Relaxed structures: NaLiCu2Te2

In NaLiCu2Te2, every Na atom was replaced by K, Rb or Ag. Each began in the structure of NaLiCu2Te2, and the atoms and the lattice relaxed within its symmetry.

NaLiCu2Te2 (P-3m1), relaxed in PBEsol (VASP):
{"group": "P-3m1", "cell": {"a": 4.301, "c": 7.641}, "sites": [["Cu", "2d", "1/3", "2/3", 0.3798], ["Li", "1b", 0, 0, 0.5], ["Na", "1a", 0, 0, 0], ["Te", "2d", "1/3", "2/3", 0.7342]]}

NaLiCu2Te2 (P-3m1), relaxed in WC (SIESTA):
{"group": "P-3m1", "cell": {"a": 4.34, "c": 7.594}, "sites": [["Cu", "2d", "1/3", "2/3", 0.3817], ["Li", "1b", 0, 0, 0.5], ["Na", "1a", 0, 0, 0], ["Te", "2d", "1/3", "2/3", 0.7387]]}

KLiCu2Te2 (P-3m1), relaxed in PBEsol (VASP):
{"group": "P-3m1", "cell": {"a": 4.341, "c": 8.274}, "sites": [["Cu", "2d", "1/3", "2/3", 0.3806], ["K", "1a", 0, 0, 0], ["Li", "1b", 0, 0, 0.5], ["Te", "2d", "1/3", "2/3", 0.7125]]}

KLiCu2Te2 (P-3m1), relaxed in WC (SIESTA):
{"group": "P-3m1", "cell": {"a": 4.386, "c": 8.185}, "sites": [["Cu", "2d", "1/3", "2/3", 0.3821], ["K", "1a", 0, 0, 0], ["Li", "1b", 0, 0, 0.5], ["Te", "2d", "1/3", "2/3", 0.7173]]}

RbLiCu2Te2 (P-3m1), relaxed in PBEsol (VASP):
{"group": "P-3m1", "cell": {"a": 4.357, "c": 8.569}, "sites": [["Cu", "2d", "1/3", "2/3", 0.3834], ["Li", "1b", 0, 0, 0.5], ["Rb", "1a", 0, 0, 0], ["Te", "2d", "1/3", "2/3", 0.7042]]}

RbLiCu2Te2 (P-3m1), relaxed in WC (SIESTA):
{"group": "P-3m1", "cell": {"a": 4.401, "c": 8.501}, "sites": [["Cu", "2d", "1/3", "2/3", 0.3857], ["Li", "1b", 0, 0, 0.5], ["Rb", "1a", 0, 0, 0], ["Te", "2d", "1/3", "2/3", 0.7082]]}

AgLiCu2Te2 (P-3m1), unstable to distortion according to a learned potential, relaxed in PBEsol (VASP):
{"group": "P-3m1", "cell": {"a": 4.257, "c": 7.11}, "sites": [["Ag", "1a", 0, 0, 0], ["Cu", "2d", "1/3", "2/3", 0.3956], ["Li", "1b", 0, 0, 0.5], ["Te", "2d", "1/3", "2/3", 0.7633]]}

AgLiCu2Te2 (P-3m1), unstable to distortion according to a learned potential, relaxed in WC (SIESTA):
{"group": "P-3m1", "cell": {"a": 4.313, "c": 7.074}, "sites": [["Ag", "1a", 0, 0, 0], ["Cu", "2d", "1/3", "2/3", 0.3897], ["Li", "1b", 0, 0, 0.5], ["Te", "2d", "1/3", "2/3", 0.7655]]}

AgLiCu2Te2 (P-3m1), held on the lattice of NaLiCu2Te2, relaxed in PBE (GPAW):
{"group": "P-3m1", "cell": {"a": 4.376, "c": 7.776}, "sites": [["Ag", "1a", 0, 0, 0], ["Cu", "2d", "1/3", "2/3", 0.3972], ["Li", "1b", 0, 0, 0.5], ["Te", "2d", "1/3", "2/3", 0.7466]]}

AgLiCu2Te2 (P-3m1), held on the lattice of NaLiCu2Te2, relaxed in PBEsol (VASP):
{"group": "P-3m1", "cell": {"a": 4.302, "c": 7.64}, "sites": [["Ag", "1a", 0, 0, 0], ["Cu", "2d", "1/3", "2/3", 0.4007], ["Li", "1b", 0, 0, 0.5], ["Te", "2d", "1/3", "2/3", 0.7505]]}

AgLiCu2Te2 (P-3m1), held on the lattice of NaLiCu2Te2, relaxed in WC (SIESTA):
{"group": "P-3m1", "cell": {"a": 4.34, "c": 7.593}, "sites": [["Ag", "1a", 0, 0, 0], ["Cu", "2d", "1/3", "2/3", 0.3966], ["Li", "1b", 0, 0, 0.5], ["Te", "2d", "1/3", "2/3", 0.7538]]}
